Relaxed structures: LaLuO3

In LaLuO3, every La atom was replaced by Al or Sc. Each began in the structure of LaLuO3, and the atoms and the lattice relaxed within its symmetry.

AlLuO3 (P-6m2), unstable to distortion according to a learned potential, relaxed in r2SCAN:
{"group": "P-6m2", "cell": {"a": 5.443, "c": 2.727}, "sites": [["Al", "1d", "1/3", "2/3", 0.5], ["Lu", "1f", "2/3", "1/3", 0.5], ["O", "3j", 0.0296, 0.5148, 0]]}

AlLuO3 (P-6m2), unstable to distortion according to a learned potential, relaxed in PBEsol:
{"group": "P-6m2", "cell": {"a": 5.433, "c": 2.729}, "sites": [["Al", "1d", "1/3", "2/3", 0.5], ["Lu", "1f", "2/3", "1/3", 0.5], ["O", "3j", 0.0286, 0.5143, 0]]}

AlLuO3 (P-6m2), unstable to distortion according to a learned potential, relaxed in r2SCAN+D3(BJ):
{"group": "P-6m2", "cell": {"a": 5.429, "c": 2.723}, "sites": [["Al", "1d", "1/3", "2/3", 0.5], ["Lu", "1f", "2/3", "1/3", 0.5], ["O", "3j", 0.0297, 0.5148, 0]]}

ScLuO3 (P-6m2), relaxed in PBEsol:
{"group": "P-6m2", "cell": {"a": 5.624, "c": 2.868}, "sites": [["Lu", "1f", "2/3", "1/3", 0.5], ["O", "3j", 0.0104, 0.5052, 0], ["Sc", "1d", "1/3", "2/3", 0.5]]}

ScLuO3 (P-6m2), relaxed in r2SCAN+D3(BJ):
{"group": "P-6m2", "cell": {"a": 5.635, "c": 2.876}, "sites": [["Lu", "1f", "2/3", "1/3", 0.5], ["O", "3j", 0.0102, 0.5051, 0], ["Sc", "1d", "1/3", "2/3", 0.5]]}
